Relaxed structures: YTi2Fe9

One point defect at a time was put into YTi2Fe9: Fe vacancy (6-fold site); Fe vacancy (12-fold site); Fe vacancy (10-fold site). The perfect cell has 36 atoms. Its lattice was held, and the atoms relaxed.

YTi2Fe9 (R-3m), spin-polarized, relaxed in r2SCAN (doubtful):
{"group": "R-3m", "cell": {"a": 4.945, "c": 23.706}, "sites": [["Fe", "3b", 0, 0, 0.5], ["Fe", "6c", 0, 0, 0.333], ["Fe", "18h", 0.0027, 0.5013, 0.9142], ["Ti", "6c", 0, 0, 0.1449], ["Y", "3a", 0, 0, 0]]}

YTi2Fe9 (started in R-3m), spin-polarized, relaxed in PBEsol (doubtful):
{"group": "C2/m", "cell": {"a": 8.261, "b": 4.77, "c": 8.204, "beta": 109.61}, "sites": [["Fe", "2d", 0, 0.5, 0.5], ["Fe", "4i", 0.0891, 0.5, 0.26], ["Fe", "4i", 0.1665, 0.5, 0.9993], ["Fe", "8j", 0.1646, 0.2464, 0.7399], ["Ti", "4i", 0.1443, 0, 0.433], ["Y", "2a", 0, 0, 0]]}
